Relaxed structures: CaMgCu

Films of CaMgCu with (10-10) faces were cut to different thicknesses. Each has the bulk's composition, and bare surfaces. Indices refer to the conventional cell of the ordered crystal (P-62m). The in-plane lattice was held at the bulk's, and all atoms relaxed.

CaMgCu (P-62m), relaxed in PBEsol:
{"group": "P-62m", "cell": {"a": 7.493, "c": 4.079}, "sites": [["Ca", "3f", 0, 0.589, 0], ["Cu", "1a", 0, 0, 0], ["Cu", "2d", "1/3", "2/3", 0.5], ["Mg", "3g", 0, 0.244, 0.5]]}

CaMgCu (P-62m), relaxed in r2SCAN+D3(BJ)-ATM:
{"group": "P-62m", "cell": {"a": 7.516, "c": 4.088}, "sites": [["Ca", "3f", 0, 0.5884, 0], ["Cu", "1a", 0, 0, 0], ["Cu", "2d", "1/3", "2/3", 0.5], ["Mg", "3g", 0, 0.2423, 0.5]]}

The (10-10) surface of CaMgCu (P-62m), 6.5 Å film, relaxed in r2SCAN:
9
Lattice="7.5678 0 0 0 4.1154 0 0 0 18.3325" pbc="T T F"
Ca 2.082 0 6.557
Cu 0.018 2.058 7.267
Mg 4.795 2.058 7.559
Cu 3.783 0 9.166
Ca 6.894 0 9.166
Mg 2.019 2.058 9.166
Mg 4.795 2.058 10.773
Cu 0.018 2.058 11.065
Ca 2.082 0 11.775

The (10-10) surface of CaMgCu (P-62m), 6.5 Å film, relaxed in PBEsol:
9
Lattice="7.4915 0 0 0 4.08 0 0 0 18.3325" pbc="T T F"
Ca 2.056 0 6.582
Cu 0.021 2.04 7.273
Mg 4.756 2.04 7.546
Cu 3.741 0 9.166
Ca 6.825 0 9.166
Mg 1.989 2.04 9.166
Mg 4.756 2.04 10.787
Cu 0.021 2.04 11.06
Ca 2.056 0 11.75

The (10-10) surface of CaMgCu (P-62m), 6.5 Å film, relaxed in r2SCAN+D3(BJ)-ATM:
9
Lattice="7.5157 0 0 0 4.0883 0 0 0 18.3325" pbc="T T F"
Ca 2.07 0 6.555
Cu 0.014 2.044 7.265
Mg 4.762 2.044 7.558
Cu 3.758 0 9.166
Ca 6.849 0 9.166
Mg 2.005 2.044 9.166
Mg 4.762 2.044 10.775
Cu 0.014 2.044 11.068
Ca 2.07 0 11.777

The (10-10) surface of CaMgCu (P-62m), 13.0 Å film, relaxed in r2SCAN:
18
Lattice="7.5678 0 0 0 4.1154 0 0 0 24.8212" pbc="T T F"
Ca 2.035 0 6.481
Cu 0.004 2.058 7.26
Mg 4.802 2.058 7.5
Cu 3.79 0 9.04
Mg 1.998 2.058 9.107
Ca 6.907 0 9.214
Mg 4.716 2.058 10.698
Cu 7.566 2.058 11.365
Ca 2.236 0 11.785
Ca 6.02 0 13.036
Cu 3.782 2.058 13.456
Mg 0.933 2.058 14.123
Ca 3.123 0 15.607
Mg 5.782 2.058 15.714
Cu 0.006 0 15.781
Mg 1.018 2.058 17.321
Cu 3.788 2.058 17.561
Ca 5.819 0 18.34

The (10-10) surface of CaMgCu (P-62m), 13.0 Å film, relaxed in PBEsol:
18
Lattice="7.4915 0 0 0 4.08 0 0 0 24.8212" pbc="T T F"
Ca 2.006 0 6.547
Cu 0.008 2.04 7.3
Mg 4.763 2.04 7.517
Cu 3.749 0 9.069
Ca 6.837 0 9.24
Mg 1.963 2.04 9.159
Mg 4.675 2.04 10.722
Cu 0.002 2.04 11.37
Ca 2.219 0 11.798
Ca 5.964 0 13.024
Cu 3.748 2.04 13.451
Mg 0.93 2.04 14.099
Ca 3.091 0 15.581
Mg 5.708 2.04 15.663
Cu 0.003 0 15.753
Mg 1.017 2.04 17.304
Cu 3.754 2.04 17.521
Ca 5.751 0 18.274

The (10-10) surface of CaMgCu (P-62m), 13.0 Å film, relaxed in r2SCAN+D3(BJ)-ATM:
18
Lattice="7.5157 0 0 0 4.0883 0 0 0 24.8212" pbc="T T F"
Ca 2.022 0 6.496
Cu 0 2.044 7.279
Mg 4.768 2.044 7.515
Cu 3.764 0 9.062
Mg 1.982 2.044 9.127
Ca 6.861 0 9.233
Mg 4.685 2.044 10.708
Cu 0.001 2.044 11.371
Ca 2.221 0 11.791
Ca 5.979 0 13.03
Cu 3.759 2.044 13.451
Mg 0.927 2.044 14.113
Ca 3.103 0 15.588
Mg 5.74 2.044 15.695
Cu 0.007 0 15.759
Mg 1.01 2.044 17.306
Cu 3.758 2.044 17.543
Ca 5.78 0 18.325

The (10-10) surface of CaMgCu (P-62m), 19.5 Å film, relaxed in r2SCAN:
27
Lattice="7.5678 0 0 0 4.1154 0 0 0 31.31" pbc="T T F"
Ca 2.022 0 6.479
Cu 0.001 2.058 7.253
Mg 4.799 2.058 7.478
Cu 3.792 0 9.013
Mg 1.993 2.058 9.092
Ca 6.901 0 9.198
Mg 4.705 2.058 10.663
Cu 0.004 2.058 11.321
Ca 2.245 0 11.768
Ca 6.005 0 12.97
Cu 3.78 2.058 13.456
Mg 0.934 2.058 14.063
Cu 0.008 0 15.655
Ca 3.129 0 15.655
Mg 5.746 2.058 15.655
Mg 0.934 2.058 17.247
Cu 3.78 2.058 17.854
Ca 6.005 0 18.34
Ca 2.245 0 19.542
Cu 0.004 2.058 19.99
Mg 4.705 2.058 20.647
Ca 6.901 0 22.113
Mg 1.993 2.058 22.218
Cu 3.792 0 22.297
Mg 4.799 2.058 23.832
Cu 0.001 2.058 24.057
Ca 2.022 0 24.831

The (10-10) surface of CaMgCu (P-62m), 19.5 Å film, relaxed in PBEsol:
27
Lattice="7.4915 0 0 0 4.08 0 0 0 31.31" pbc="T T F"
Ca 1.994 0 6.577
Cu 0.003 2.04 7.324
Mg 4.757 2.04 7.53
Cu 3.749 0 9.076
Mg 1.956 2.04 9.175
Ca 6.829 0 9.257
Mg 4.664 2.04 10.725
Cu 0.005 2.04 11.361
Ca 2.225 0 11.811
Ca 5.949 0 12.998
Cu 3.748 2.04 13.48
Mg 0.933 2.04 14.068
Cu 0.011 0 15.655
Ca 3.095 0 15.655
Mg 5.674 2.04 15.655
Mg 0.933 2.04 17.242
Cu 3.748 2.04 17.83
Ca 5.949 0 18.312
Ca 2.225 0 19.499
Cu 0.005 2.04 19.949
Mg 4.664 2.04 20.585
Ca 6.829 0 22.053
Mg 1.956 2.04 22.135
Cu 3.749 0 22.234
Mg 4.757 2.04 23.78
Cu 0.003 2.04 23.986
Ca 1.994 0 24.733

The (10-10) surface of CaMgCu (P-62m), 19.5 Å film, relaxed in r2SCAN+D3(BJ)-ATM:
27
Lattice="7.5157 0 0 0 4.0883 0 0 0 31.31" pbc="T T F"
Ca 2.01 0 6.515
Cu 7.511 2.044 7.292
Mg 4.765 2.044 7.515
Cu 3.764 0 9.057
Mg 1.977 2.044 9.133
Ca 6.855 0 9.237
Mg 4.673 2.044 10.695
Cu 0.007 2.044 11.349
Ca 2.23 0 11.794
Ca 5.964 0 12.986
Cu 3.757 2.044 13.47
Mg 0.929 2.044 14.072
Cu 0.009 0 15.655
Ca 3.109 0 15.655
Mg 5.704 2.044 15.655
Mg 0.929 2.044 17.238
Cu 3.757 2.044 17.84
Ca 5.964 0 18.324
Ca 2.23 0 19.516
Cu 0.007 2.044 19.961
Mg 4.673 2.044 20.615
Ca 6.855 0 22.073
Mg 1.977 2.044 22.178
Cu 3.764 0 22.253
Mg 4.765 2.044 23.795
Cu 7.511 2.044 24.018
Ca 2.01 0 24.795
